V5AuC2 (Immm)

The starting structure is a calculated one from the Alexandria database (agm005988244).

How was it computed?
r2SCAN: meta-GGA DFT (our DFT code), gave the structure
HSE06: hybrid DFT (our DFT code), relaxed for itself
PBEsol: plane-wave DFT (our DFT code), relaxed for itself
PET-MAD-S 1.6: machine-learned potential, relaxed for itself

Computing times, on virtual CPUs of a shared AMD EPYC server
Method | k-points | One run
r2SCAN (our DFT code) | 11×11×11 | 1.8 min on 1 CPU
r2SCAN (VASP) | 11×11×11 | not given
PBEsol (our DFT code) | 11×11×11 | 80 s on 1 CPU
r2SCAN+SOC (our DFT code) | 11×11×11 | 3 min on 2 CPUs
HSE06 (our DFT code) | 9×9×9 | 60 s on 8 CPUs
PET-MAD-S 1.6 | n/a | under 1 s on 1 CPU
One run is the wall time to compute the 8-atom cell from scratch, at fixed geometry with those k-points, plus any analysis of its bands, orbitals and charges, which differs between methods.

The formation energy's elemental references include diamond-cubic C. HSE06 tends to make a metal's bands too wide and its moments too large, so a GGA is often nearer to measurement. The density of states is a broadened average over interpolated bands, and can be 20% or more from the value at the Fermi level itself.

What does the calculation predict?
Formation energy (eV/atom): r2SCAN gives −0.425, HSE06 gives −0.454, PBEsol gives −0.392, PET-MAD-S 1.6 gives −0.429
Volume per atom (Å³): r2SCAN gives 11.69, HSE06 gives 11.51, PBEsol gives 11.46, PET-MAD-S 1.6 gives 11.64
Bulk modulus (GPa): PET-MAD-S 1.6 gives 218
Density of states at E_F (states/eV per atom): r2SCAN gives 0.60, HSE06 gives 0.36, PBEsol gives 0.73
Highest phonon at Γ (cm⁻¹): PBEsol gives 672, PET-MAD-S 1.6 gives 660

It has no band gap in r2SCAN, and the states at the Fermi level are mainly V d. It has none in HSE06 either.

What is known of its stability?
At 0 K, PBEsol finds no imaginary vibration at the zone centre.

Where are the atoms?
data_V5AuC2
_symmetry_space_group_name_H-M 'Immm'
_symmetry_Int_Tables_number 71
_cell_length_a 3.124
_cell_length_b 5.438
_cell_length_c 11.005
_cell_angle_alpha 90
_cell_angle_beta 90
_cell_angle_gamma 90
loop_
_atom_site_label
_atom_site_fract_x
_atom_site_fract_y
_atom_site_fract_z
C1 0 0 0.1951
V1 0 0 0
V2 0 0.261 0.3442
Au1 0 0.5 0